Relaxed structures: Rh4CoGa5

Films of Rh4CoGa5 with (110) faces were cut to different thicknesses. Each has the bulk's composition, and bare surfaces. The in-plane lattice was held at the bulk's, and all atoms relaxed.

Rh4CoGa5 (P4/mmm), spin-polarized, relaxed in r2SCAN (doubtful):
{"group": "P4/mmm", "cell": {"a": 2.974, "c": 14.937}, "sites": [["Co", "1a", 0, 0, 0], ["Ga", "1d", 0.5, 0.5, 0.5], ["Ga", "2h", 0.5, 0.5, 0.0909], ["Ga", "2h", 0.5, 0.5, 0.2956], ["Rh", "2g", 0, 0, 0.1961], ["Rh", "2g", 0, 0, 0.3988]]}

The (110) surface of Rh4CoGa5 (P4/mmm), 4.2 Å film, spin-polarized, relaxed in PBEsol:
20
Lattice="14.745 0 0 0 4.206 0 0 0 15.1034" pbc="T T F"
Ga 1.469 0 6.346
Ga 13.276 0 6.346
Ga 4.383 0 6.406
Ga 7.373 0 6.41
Ga 10.362 0 6.406
Rh 2.864 2.103 6.569
Rh 5.874 2.103 6.58
Rh 8.871 2.103 6.58
Rh 11.881 2.103 6.569
Co 0 2.103 6.821
Co 0 0 8.283
Rh 2.864 0 8.535
Rh 5.874 0 8.524
Rh 8.871 0 8.524
Rh 11.881 0 8.535
Ga 4.383 2.103 8.697
Ga 7.373 2.103 8.694
Ga 10.362 2.103 8.697
Ga 1.469 2.103 8.757
Ga 13.276 2.103 8.757

The (110) surface of Rh4CoGa5 (P4/mmm), 4.2 Å film, spin-polarized, relaxed in r2SCAN (doubtful):
20
Lattice="14.9372 0 0 0 4.2057 0 0 0 15.1034" pbc="T T F"
Ga 1.539 0 6.405
Ga 4.469 0 6.429
Ga 7.469 0 6.424
Ga 10.468 0 6.429
Ga 13.398 0 6.405
Rh 2.941 2.103 6.537
Rh 11.996 2.103 6.537
Rh 5.969 2.103 6.559
Rh 8.969 2.103 6.559
Co 0 2.103 6.709
Co 0 0 8.394
Rh 5.969 0 8.544
Rh 8.969 0 8.544
Rh 2.941 0 8.567
Rh 11.996 0 8.567
Ga 1.539 2.103 8.699
Ga 4.469 2.103 8.674
Ga 7.469 2.103 8.679
Ga 10.468 2.103 8.674
Ga 13.398 2.103 8.699

The (110) surface of Rh4CoGa5 (P4/mmm), 6.3 Å film, spin-polarized, relaxed in PBEsol:
30
Lattice="14.745 0 0 0 4.206 0 0 0 17.2068" pbc="T T F"
Ga 1.354 0 6.415
Ga 4.349 0 6.383
Ga 7.373 0 6.4
Ga 10.396 0 6.383
Ga 13.391 0 6.415
Rh 2.852 2.103 6.596
Rh 5.866 2.103 6.599
Rh 8.879 2.103 6.599
Rh 11.893 2.103 6.596
Co 0 2.103 6.675
Co 0 0 8.603
Rh 2.874 0 8.603
Rh 5.87 0 8.603
Rh 8.875 0 8.603
Rh 11.871 0 8.603
Ga 1.377 2.103 8.603
Ga 4.362 2.103 8.603
Ga 7.373 2.103 8.603
Ga 10.383 2.103 8.603
Ga 13.368 2.103 8.603
Co 0 2.103 10.532
Rh 2.852 2.103 10.61
Rh 5.866 2.103 10.608
Rh 8.879 2.103 10.608
Rh 11.893 2.103 10.61
Ga 1.354 0 10.792
Ga 4.349 0 10.824
Ga 7.373 0 10.807
Ga 10.396 0 10.824
Ga 13.391 0 10.792

The (110) surface of Rh4CoGa5 (P4/mmm), 6.3 Å film, spin-polarized, relaxed in r2SCAN (doubtful):
30
Lattice="14.9372 0 0 0 4.2057 0 0 0 17.2068" pbc="T T F"
Ga 1.386 0 6.416
Ga 4.413 0 6.402
Ga 7.469 0 6.411
Ga 10.524 0 6.402
Ga 13.551 0 6.416
Co 0 2.103 6.613
Rh 2.891 2.103 6.594
Rh 5.945 2.103 6.601
Rh 8.993 2.103 6.601
Rh 12.047 2.103 6.594
Co 0 0 8.603
Rh 2.896 0 8.603
Rh 5.943 0 8.603
Rh 8.994 0 8.603
Rh 12.041 0 8.603
Ga 1.383 2.103 8.603
Ga 4.417 2.103 8.603
Ga 7.469 2.103 8.603
Ga 10.521 2.103 8.603
Ga 13.554 2.103 8.603
Co 0 2.103 10.594
Rh 2.891 2.103 10.613
Rh 5.945 2.103 10.605
Rh 8.993 2.103 10.605
Rh 12.047 2.103 10.613
Ga 1.386 0 10.79
Ga 4.413 0 10.805
Ga 7.469 0 10.796
Ga 10.524 0 10.805
Ga 13.551 0 10.79

The (110) surface of Rh4CoGa5 (P4/mmm), 8.4 Å film, spin-polarized, relaxed in PBEsol:
40
Lattice="14.745 0 0 0 4.206 0 0 0 19.3102" pbc="T T F"
Ga 1.349 0 6.399
Ga 4.338 0 6.351
Ga 7.373 0 6.362
Ga 10.407 0 6.351
Ga 13.396 0 6.399
Rh 2.84 2.103 6.606
Rh 5.868 2.103 6.587
Rh 8.877 2.103 6.587
Rh 11.905 2.103 6.606
Co 0 2.103 6.696
Rh 2.883 0 8.641
Rh 5.875 0 8.64
Rh 8.87 0 8.64
Rh 11.862 0 8.641
Ga 1.369 2.103 8.628
Ga 4.37 2.103 8.587
Ga 7.373 2.103 8.588
Ga 10.375 2.103 8.587
Ga 13.376 2.103 8.628
Co 0 0 8.659
Ga 1.369 0 10.682
Ga 4.37 0 10.723
Ga 7.373 0 10.722
Ga 10.375 0 10.723
Ga 13.376 0 10.682
Co 0 2.103 10.651
Rh 2.883 2.103 10.669
Rh 5.875 2.103 10.67
Rh 8.87 2.103 10.67
Rh 11.862 2.103 10.669
Co 0 0 12.614
Rh 2.84 0 12.705
Rh 5.868 0 12.723
Rh 8.877 0 12.723
Rh 11.905 0 12.705
Ga 1.349 2.103 12.911
Ga 7.373 2.103 12.948
Ga 13.396 2.103 12.911
Ga 4.338 2.103 12.959
Ga 10.407 2.103 12.959

The (110) surface of Rh4CoGa5 (P4/mmm), 8.4 Å film, spin-polarized, relaxed in r2SCAN (doubtful):
40
Lattice="14.9372 0 0 0 4.2057 0 0 0 19.3102" pbc="T T F"
Ga 1.396 0 6.419
Ga 4.417 0 6.359
Ga 7.469 0 6.366
Ga 10.52 0 6.359
Ga 13.541 0 6.419
Co 0 2.103 6.614
Rh 2.894 2.103 6.596
Rh 5.949 2.103 6.58
Rh 8.989 2.103 6.58
Rh 12.044 2.103 6.596
Co 0 0 8.649
Rh 5.95 0 8.647
Rh 8.987 0 8.647
Ga 1.389 2.103 8.604
Ga 4.435 2.103 8.58
Ga 7.469 2.103 8.58
Ga 10.502 2.103 8.58
Ga 13.548 2.103 8.604
Rh 2.909 0 8.654
Rh 12.028 0 8.654
Ga 1.389 0 10.707
Ga 4.435 0 10.73
Ga 7.469 0 10.73
Ga 10.502 0 10.73
Ga 13.548 0 10.707
Co 0 2.103 10.661
Rh 2.909 2.103 10.656
Rh 5.95 2.103 10.663
Rh 8.987 2.103 10.663
Rh 12.028 2.103 10.656
Co 0 0 12.696
Rh 2.894 0 12.714
Rh 5.949 0 12.73
Rh 8.989 0 12.73
Rh 12.044 0 12.714
Ga 1.396 2.103 12.892
Ga 7.469 2.103 12.944
Ga 13.541 2.103 12.892
Ga 4.417 2.103 12.952
Ga 10.52 2.103 12.952
